Relaxed structures: Ba2FeTaO6

A uniaxial stress strained Ba2FeTaO6 along [100]. Positive strain is tensile. The atoms and the rest of the lattice relaxed, so that the only stress is the imposed one.

Ba2FeTaO6 (P4/mmm), spin-polarized, not the ground state, relaxed in PBE (VASP):
{"group": "P4/mmm", "cell": {"a": 4.035, "c": 8.536}, "sites": [["Ba", "2h", 0.5, 0.5, 0.2718], ["Fe", "1b", 0, 0, 0.5], ["O", "2e", 0, 0.5, 0.5], ["O", "2f", 0, 0.5, 0], ["O", "2g", 0, 0, 0.2321], ["Ta", "1a", 0, 0, 0]]}

Ba2FeTaO6 (P4/mmm), -2.4% uniaxial strain along [100], spin-polarized, not the ground state, relaxed in PBE (VASP):
{"group": "Pmmm", "cell": {"a": 3.938, "b": 4.048, "c": 8.641}, "sites": [["Ba", "2t", 0.5, 0.5, 0.2716], ["Fe", "1c", 0, 0, 0.5], ["O", "1b", 0.5, 0, 0], ["O", "1d", 0.5, 0, 0.5], ["O", "1e", 0, 0.5, 0], ["O", "1g", 0, 0.5, 0.5], ["O", "2q", 0, 0, 0.2303], ["Ta", "1a", 0, 0, 0]]}

Ba2FeTaO6 (P4/mmm), -1.2% uniaxial strain along [100], spin-polarized, not the ground state, relaxed in PBE (VASP):
{"group": "Pmmm", "cell": {"a": 3.987, "b": 4.042, "c": 8.587}, "sites": [["Ba", "2t", 0.5, 0.5, 0.2717], ["Fe", "1c", 0, 0, 0.5], ["O", "1b", 0.5, 0, 0], ["O", "1d", 0.5, 0, 0.5], ["O", "1e", 0, 0.5, 0], ["O", "1g", 0, 0.5, 0.5], ["O", "2q", 0, 0, 0.2312], ["Ta", "1a", 0, 0, 0]]}

Ba2FeTaO6 (P4/mmm), +1.2% uniaxial strain along [100], spin-polarized, not the ground state, relaxed in PBE (VASP):
{"group": "Pmmm", "cell": {"a": 4.027, "b": 4.083, "c": 8.49}, "sites": [["Ba", "2t", 0.5, 0.5, 0.2718], ["Fe", "1c", 0, 0, 0.5], ["O", "1b", 0.5, 0, 0], ["O", "1d", 0.5, 0, 0.5], ["O", "1e", 0, 0.5, 0], ["O", "1g", 0, 0.5, 0.5], ["O", "2q", 0, 0, 0.2329], ["Ta", "1a", 0, 0, 0]]}

Ba2FeTaO6 (P4/mmm), +2.4% uniaxial strain along [100], spin-polarized, not the ground state, relaxed in PBE (VASP):
{"group": "Pmmm", "cell": {"a": 4.018, "b": 4.132, "c": 8.447}, "sites": [["Ba", "2t", 0.5, 0.5, 0.2718], ["Fe", "1c", 0, 0, 0.5], ["O", "1b", 0.5, 0, 0], ["O", "1d", 0.5, 0, 0.5], ["O", "1e", 0, 0.5, 0], ["O", "1g", 0, 0.5, 0.5], ["O", "2q", 0, 0, 0.2337], ["Ta", "1a", 0, 0, 0]]}

Ba2FeTaO6 (P4/mmm), +2.4% uniaxial strain along [100], other dimensions held, spin-polarized, not the ground state, relaxed in PBE (VASP):
{"group": "Pmmm", "cell": {"a": 4.035, "b": 4.132, "c": 8.536}, "sites": [["Ba", "2t", 0.5, 0.5, 0.2717], ["Fe", "1c", 0, 0, 0.5], ["O", "1b", 0.5, 0, 0], ["O", "1d", 0.5, 0, 0.5], ["O", "1e", 0, 0.5, 0], ["O", "1g", 0, 0.5, 0.5], ["O", "2q", 0, 0, 0.2318], ["Ta", "1a", 0, 0, 0]]}
